Relaxed structures: Sc2SeTe2

In a sheet of Sc2SeTe2, a fraction x of the Te atoms was replaced by S. Every composition used one cell of 10 atoms with 4 of these sites, and the atoms and the in-plane lattice relaxed.

A sheet of Sc4Se2Te3S, relaxed in PBEsol (VASP):
10
Lattice="3.3994 5.8879 0 -3.384 1.9537 0 0 0 19.4625" pbc="T T F"
Te -1.131 1.949 6.412
Te 2.279 3.947 6.597
Sc 1.086 1.88 8.089
Sc 1.201 5.988 8.209
S 0.007 0.012 9.881
Te 0.014 3.932 9.879
Sc -1.169 1.883 11.602
Sc 2.287 3.961 11.742
Se 1.112 1.927 12.895
Se 1.151 5.901 13.029

A sheet of Sc2SeTeS, relaxed in PBEsol (VASP):
10
Lattice="3.3448 5.7933 0 -3.3364 1.9263 0 0 0 19.3385" pbc="T T F"
Te -1.119 1.915 6.257
S 2.276 3.942 6.913
Sc 1.145 1.983 7.885
Sc 1.156 5.855 8.06
Te -0.01 3.836 9.795
S 3.34 5.784 9.788
Sc -1.176 1.815 11.516
Sc 2.247 3.892 11.657
Se 1.084 1.877 12.83
Se 1.112 5.779 12.995

A sheet of Sc4Se2TeS3, relaxed in PBEsol (VASP):
10
Lattice="3.2521 5.6329 0 -3.2618 1.8832 0 0 0 19.1526" pbc="T T F"
Te 2.166 3.752 6.342
S -1.084 1.89 6.848
Sc 1.062 1.839 8.045
Sc 1.104 5.679 8.07
S 0.001 3.768 9.673
S 3.245 5.621 9.693
Sc -1.088 1.883 11.321
Sc 2.166 3.751 11.317
Se 1.081 1.873 12.715
Se 1.079 5.634 12.714
